YOs2GeP (I4mm)

YOs2GeP was built from YRu2GeP (I4mm) by replacing Ru by Os.

We optimised the atoms and lattice with plane-wave r2SCAN in our DFT code, keeping the symmetry. We then ran RPA@r2SCAN (VASP) on the result. For comparison we relaxed it with the hybrid HSE06 (our DFT code) and the machine-learned potential MACE-MPA-0.

Computing times, on virtual CPUs of a shared AMD EPYC server
Method | k-points | One run
r2SCAN (our DFT code) | 9×9×9 | 42 s on 1 CPU
r2SCAN (VASP) | 9×9×9 | not given
r2SCAN+rVV10 (VASP) | 9×9×9 | not given
OFR2 (VASP) | 9×9×9 | not given
HSE06 (our DFT code) | 7×7×7 | 66 s on 2 CPUs
HISS (our DFT code) | 7×7×7 | 68 s on 2 CPUs
RPA@r2SCAN (VASP) | n/a | not given
MACE-MPA-0 | n/a | under 1 s on 1 CPU
One run is the wall time to compute the 5-atom cell from scratch, at fixed geometry with those k-points, plus any analysis of its bands, orbitals and charges, which differs between methods. The RPA's time for a cell covers about twenty starts of its program, on the primitive cell and several k-meshes, which count as one run.

The formation energy's elemental references include orthorhombic P. The RPA's numerical error is about 5 meV per atom in a crystal with a clear gap and 15 in one without, or at times three times that, so it doesn't resolve smaller differences. HSE06 tends to make a metal's bands too wide and its moments too large, so a GGA is often nearer to measurement. The density of states is a broadened average over interpolated bands, and can be 20% or more from the value at the Fermi level itself.

Tetragonal, I4mm (No. 107), with a = 4.157 Å, c = 9.683 Å
P 2a (0, 0, 0.366)
Ge 2a (0, 0, 0.622)
Y 2a (0, 0, 0.001)
Os 4b (0, 1/2, 0.259)

At 0 K, HSE06 finds no imaginary vibration at the zone centre.

Formation energy (eV/atom): r2SCAN gives −0.711, HSE06 gives −0.769, RPA@r2SCAN gives −0.630, MACE-MPA-0 gives −0.645
Volume per atom (Å³): r2SCAN gives 16.73, HSE06 gives 16.57, MACE-MPA-0 gives 16.89
Bulk modulus (GPa): MACE-MPA-0 gives 159
Density of states at E_F (states/eV per atom): r2SCAN gives 0.34, HSE06 gives 0.28
Highest phonon at Γ (cm⁻¹): HSE06 gives 418, MACE-MPA-0 gives 285

It has no band gap in r2SCAN. It has none in HSE06 or HISS either.